Relaxed structures: SnTiS4

The amount of As in SnTiS4 was varied, by putting it in place of one S atom (next to 3 Ti) in cells of 24 and 6 atoms. In each cell the atoms and the lattice relaxed.

As substituting for S (next to 3 Ti) in SnTiS4 (P-3m1), 6.25% As, spin-polarized, relaxed in r2SCAN+D3(BJ) (VASP):
{"group": "P3m1", "cell": {"a": 7.108, "c": 11.516}, "sites": [["As", "1a", 0, 0, 0.3686], ["S", "1a", 0, 0, 0.8713], ["S", "1b", "1/3", "2/3", 0.131], ["S", "1b", "1/3", "2/3", 0.619], ["S", "3d", 0.0004, 0.5002, 0.8708], ["S", "3d", 0.3326, 0.1663, 0.6157], ["S", "3d", 0.3336, 0.1668, 0.1313], ["S", "3d", 0.5008, 0.0016, 0.3829], ["Sn", "1c", "2/3", "1/3", 0.0002], ["Sn", "3d", 0.1667, 0.3334, 0.0011], ["Ti", "1c", "2/3", "1/3", 0.4974], ["Ti", "3d", 0.1683, 0.3366, 0.5023]]}

As substituting for S (next to 3 Ti) in SnTiS4 (P-3m1), 6.25% As, spin-polarized, relaxed in PBE+D3(BJ) (VASP):
{"group": "P3m1", "cell": {"a": 7.082, "c": 11.17}, "sites": [["As", "1a", 0, 0, 0.3596], ["S", "1a", 0, 0, 0.8662], ["S", "1b", "1/3", "2/3", 0.1379], ["S", "1b", "1/3", "2/3", 0.6219], ["S", "3d", 0.0009, 0.5005, 0.8656], ["S", "3d", 0.3322, 0.1661, 0.6193], ["S", "3d", 0.3327, 0.1663, 0.1389], ["S", "3d", 0.501, 0.0021, 0.3781], ["Sn", "1c", "2/3", "1/3", 0.001], ["Sn", "3d", 0.1667, 0.3333, 0.0021], ["Ti", "1c", "2/3", "1/3", 0.4969], ["Ti", "3d", 0.1681, 0.3362, 0.5017]]}

As substituting for S (next to 3 Ti) in SnTiS4 (P-3m1), 6.25% As, spin-polarized, relaxed in LDA (CP2K):
{"group": "P3m1", "cell": {"a": 7.008, "c": 10.919}, "sites": [["As", "1a", 0, 0, 0.3591], ["S", "1a", 0, 0, 0.8645], ["S", "1b", "1/3", "2/3", 0.1391], ["S", "1b", "1/3", "2/3", 0.6238], ["S", "3d", 0.0003, 0.5001, 0.8641], ["S", "3d", 0.332, 0.166, 0.1404], ["S", "3d", 0.332, 0.166, 0.6205], ["S", "3d", 0.5009, 0.0018, 0.3766], ["Sn", "1c", "2/3", "1/3", 0.0014], ["Sn", "3d", 0.1666, 0.3333, 0.0018], ["Ti", "1c", "2/3", "1/3", 0.4988], ["Ti", "3d", 0.1687, 0.3374, 0.501]]}

As substituting for S (next to 3 Ti) in SnTiS4 (P-3m1), 25% As, relaxed in r2SCAN+D3(BJ) (VASP):
6
Lattice="1.7872 -3.0956 0 1.7872 3.0956 0 0 0 11.3591" pbc="T T T"
Sn 0 0 0.045
S 1.787 1.032 1.552
As 1.787 -1.032 4.151
Ti 0 0 5.744
S 1.787 1.032 6.993
S 1.787 -1.032 9.914

As substituting for S (next to 3 Ti) in SnTiS4 (P-3m1), 25% As, relaxed in LDA (CP2K):
6
Lattice="1.7571 -3.0433 0 1.7571 3.0433 0 0 0 10.8584" pbc="T T T"
Sn 0 0 0.067
S 1.757 1.014 1.616
As 1.757 -1.014 3.838
Ti 0 0 5.484
S 1.757 1.014 6.716
S 1.757 -1.014 9.424
